Relaxed structures: ZnS

A uniaxial stress strained ZnS along [11-20]. Positive strain is tensile. The atoms and the rest of the lattice relaxed, so that the only stress is the imposed one.

ZnS (P63mc), relaxed in PW91 (GPAW):
{"group": "P6_3mc", "cell": {"a": 3.837, "c": 6.292}, "sites": [["S", "2b", "1/3", "2/3", 0.6253], ["Zn", "2b", "1/3", "2/3", 0.9997]]}

ZnS (P63mc), +0.8% uniaxial strain along [11-20], relaxed in PBEsol (VASP):
{"group": "Cmc2_1", "cell": {"a": 3.814, "b": 6.532, "c": 6.202}, "sites": [["S", "4a", 0, 0.3319, 0.6251], ["Zn", "4a", 0, 0.3333, 0.9999]]}

ZnS (P63mc), +0.8% uniaxial strain along [11-20], relaxed in LDA (SIESTA):
{"group": "Cmc2_1", "cell": {"a": 3.77, "b": 6.453, "c": 6.126}, "sites": [["S", "4a", 0, 0.3316, 0.6249], ["Zn", "4a", 0, 0.3332, 0.0001]]}

ZnS (P63mc), +1.6% uniaxial strain along [11-20], relaxed in PBEsol (VASP):
{"group": "Cmc2_1", "cell": {"a": 3.844, "b": 6.51, "c": 6.192}, "sites": [["S", "4a", 0, 0.3303, 0.3753], ["Zn", "4a", 0, 0.3333, 0.9997]]}

ZnS (P63mc), +1.6% uniaxial strain along [11-20], relaxed in LDA (SIESTA):
{"group": "Cmc2_1", "cell": {"a": 3.8, "b": 6.429, "c": 6.115}, "sites": [["S", "4a", 0, 0.3292, 0.6246], ["Zn", "4a", 0, 0.3342, 0.0004]]}

ZnS (P63mc), +2.4% uniaxial strain along [11-20], relaxed in PBEsol (VASP):
{"group": "Cmc2_1", "cell": {"a": 3.875, "b": 6.489, "c": 6.182}, "sites": [["S", "4a", 0, 0.3287, 0.6243], ["Zn", "4a", 0, 0.3334, 0.0007]]}

ZnS (P63mc), +2.4% uniaxial strain along [11-20], relaxed in PW91 (GPAW):
{"group": "Cmc2_1", "cell": {"a": 3.929, "b": 6.582, "c": 6.265}, "sites": [["S", "4a", 0, 0.3287, 0.3757], ["Zn", "4a", 0, 0.3337, 0.9993]]}

ZnS (P63mc), +2.4% uniaxial strain along [11-20], relaxed in r2SCAN (GPAW):
{"group": "Cmc2_1", "cell": {"a": 3.886, "b": 6.51, "c": 6.203}, "sites": [["S", "4a", 0, 0.3286, 0.3756], ["Zn", "4a", 0, 0.3338, 0.9994]]}

ZnS (P63mc), +2.4% uniaxial strain along [11-20], relaxed in LDA (SIESTA):
{"group": "Cmc2_1", "cell": {"a": 3.83, "b": 6.404, "c": 6.105}, "sites": [["S", "4a", 0, 0.327, 0.3758], ["Zn", "4a", 0, 0.3347, 0.9992]]}

ZnS (P63mc), +2.4% uniaxial strain along [11-20], other dimensions held, relaxed in PBEsol (VASP):
{"group": "Cmc2_1", "cell": {"a": 3.875, "b": 6.554, "c": 6.211}, "sites": [["S", "4a", 0, 0.3303, 0.6243], ["Zn", "4a", 0, 0.3333, 0.0007]]}

ZnS (P63mc), +2.4% uniaxial strain along [11-20], other dimensions held, relaxed in LDA (SIESTA):
{"group": "Cmc2_1", "cell": {"a": 3.83, "b": 6.479, "c": 6.134}, "sites": [["S", "4a", 0, 0.3294, 0.3759], ["Zn", "4a", 0, 0.3341, 0.9991]]}
